Mg2LaYNi4Ga4 (C2/m)

Mg2LaYNi4Ga4 was built from MgLaNi2Ga2 (P-3m1) by replacing 50% of the La by Y in an ordered pattern.

Method
Structure relaxed by r2SCAN in a DFT program. Relaxed separately: the hybrid HSE06 and PBEsol.

Computing times, on virtual CPUs of a shared AMD EPYC server
Method | k-points | One run
r2SCAN | 8×8×8 | 2.9 min on 2 CPUs
PBEsol | 8×8×8 | 95 s on 2 CPUs
r2SCAN+rVV10 | 8×8×8 | 2 min on 2 CPUs
HSE06 | 8×8×8 | 3.9 min on 16 CPUs
One run is the wall time to compute the 12-atom cell from scratch, at fixed geometry with those k-points, plus any analysis of its bands, orbitals and charges, which differs between methods.

The properties listed below are for a state with no moment on Ni. HSE06 tends to make a metal's bands too wide and its moments too large, so a GGA is often nearer to measurement. The density of states is a broadened average over interpolated bands, and can be 20% or more from the value at the Fermi level itself.

Structure
The crystal is monoclinic (C2/m). Its primitive cell in extended XYZ format, in Å:
12
Lattice="-2.0873 3.6154 0 -6.2626 -3.6157 -0.011 4.1838 0.0053 6.8938" pbc="T T T"
Mg 0 0 3.434
Mg -4.166 0.005 3.448
Ni -0.006 2.407 2.39
Ni -2.069 -1.194 2.446
Ni -4.16 -2.402 4.493
Ni -2.098 1.199 4.437
Ga 0.022 2.423 4.864
Ga -2.1 -1.213 4.931
Ga -4.188 -2.418 2.019
Ga -2.066 1.218 1.952
Y 0 0 0
La -4.175 0 -0.006

Properties
Formation energy (eV/atom): r2SCAN gives −0.496, HSE06 gives −0.512, PBEsol gives −0.485
Volume per atom (Å³): r2SCAN gives 17.33, HSE06 gives 17.47, PBEsol gives 16.94
Bulk modulus (GPa): PBEsol gives 94
Density of states within 0.4 eV of E_F (states/eV per atom): r2SCAN gives 0.56, HSE06 gives 0.44, PBEsol gives 0.63
Shear modulus (GPa): PBEsol gives 35
Debye temperature from elasticity (K): PBEsol gives 301

It has no band gap in r2SCAN. It has none in HSE06 either.

Stability
At 0 K, r2SCAN finds no imaginary vibration at the zone centre. Its r2SCAN energy of mixing from MgLaNi2Ga2 and MgYNi2Ga2 in the P-3m1 structure is +6 meV/atom.